Relaxed structures: In3GaSe4

In In3GaSe4, every Se atom was replaced by S or Te. Each began in the structure of In3GaSe4, and the atoms and the lattice relaxed within its symmetry.

In3GaTe4 (P3m1), held on the lattice of In3GaSe4, relaxed in PBE+D3(BJ) (VASP):
{"group": "P3m1", "cell": {"a": 3.963, "c": 16.594}, "sites": [["Ga", "1a", 0, 0, 0.1685], ["In", "1a", 0, 0, 0.3209], ["In", "1c", "2/3", "1/3", 0.6705], ["In", "1c", "2/3", "1/3", 0.8321], ["Te", "1a", 0, 0, 0.5773], ["Te", "1a", 0, 0, 0.9255], ["Te", "1c", "2/3", "1/3", 0.0911], ["Te", "1c", "2/3", "1/3", 0.4142]]}
